Magnetic moments of Gd4HfSb9 (P4/n)

The starting structure is that of Hf5Sb9 (P4/n), with the Hf on one of its sites replaced by Gd.

VASP relaxed the atoms and the lattice in PBE+U, with PBE PAW potentials (Sb, Gd, Hf_pv), a 520 eV cutoff, Gaussian smearing of 0.1 eV, U = 6 eV on Gd f and 3×3×3 k-points along the computed cell's own vectors. The spins are collinear and spin–orbit coupling is left out, so no moment has an orbital part. An atom's moment is the part within a sphere round it, so the atoms' moments needn't add up to the cell's. In a test, a search of spin orders like the one below ended with antiparallel spins for three in four known antiferromagnets, and with parallel ones for seven in eight ferromagnets.

Computing times, on virtual CPUs of a shared server
Method | k-points | Work | Runs | Total CPU time
PBE+U (VASP) | 3×3×3 | 1 cell of 28 atoms, relaxed | 8 | 36 h
A total includes any relaxation, mostly from another method's geometry, and further runs for band edges, spin states, other properties or references, whose cells and meshes can differ.

A machine-learned potential finds that the relaxed structure, once disturbed, distorts and gains about 39 meV per atom or more. The PBE+U formation energy is against the pure elements, each relaxed by the same method, and has no fitted corrections. In a test on known compounds, such values lay typically 0.05 eV per atom from measured enthalpies, and over 0.18 in one case of ten. It doesn't show whether the crystal is stable against other compounds.

The crystal is tetragonal (P4/n). Its 28-atom cell in extended XYZ format, in Å:
28
Lattice="9.3196 0 0 0 9.3196 0 0 0 9.1905" pbc="T T T"
Sb 1.985 3.897 0.048
Sb 3.897 7.334 9.142
Sb 0.907 2.015 3.413
Sb 7.304 0.907 5.778
Sb 3.753 2.644 5.778
Sb 6.675 3.753 3.413
Sb 7.334 5.423 0.048
Sb 4.66 0 3.778
Sb 5.567 6.675 5.778
Sb 6.645 8.557 9.142
Sb 5.423 1.985 9.142
Sb 2.675 0.763 9.142
Sb 2.644 5.567 3.413
Sb 0 4.66 5.413
Sb 0.763 6.645 0.048
Sb 2.015 8.412 5.778
Sb 8.557 2.675 0.048
Sb 8.412 7.304 3.413
Gd 7.465 0.892 2.518
Gd 6.514 3.768 6.673
Gd 3.768 2.805 2.518
Gd 1.855 8.428 2.518
Gd 2.805 5.552 6.673
Gd 0.892 1.855 6.673
Gd 5.552 6.514 2.518
Gd 8.428 7.465 6.673
Hf 0 4.66 2.345
Hf 4.66 0 6.845

Spin moments in μB, in the same order of atoms:
PBE+U: −0.01 0.00 −0.01 0.00 0.01 0.00 0.01 0.00 −0.01 −0.01 0.00 0.01 0.00 0.00 0.00 0.00 0.00 0.01 6.93 −6.93 6.93 −6.93 6.93 −6.93 −6.93 6.93 0.00 0.00

Net spin moment of the 28-atom cell: PBE+U gives 0.00 μB
Formation energy: PBE+U gives −0.620 eV/atom
Volume: PBE+U gives 28.51 Å³ per atom

In PBE+U the state given has antiparallel spins that cancel, and no gap or one of under 0.1 eV. Its spins started with sizes of 7 μB on Gd. The crystal was first relaxed from a start with parallel spins, and two other patterns of signs were then tried at that geometry. The lower lay 3 meV per atom of Gd below the first state, so it was relaxed in its turn and is the one given. The first had parallel spins, with a net moment of 57.34 μB for this cell. So small a difference leaves the true order open. The relaxation kept the symmetry of the atoms and their starting spins. Any distortions of under 0.02 Å were then averaged out.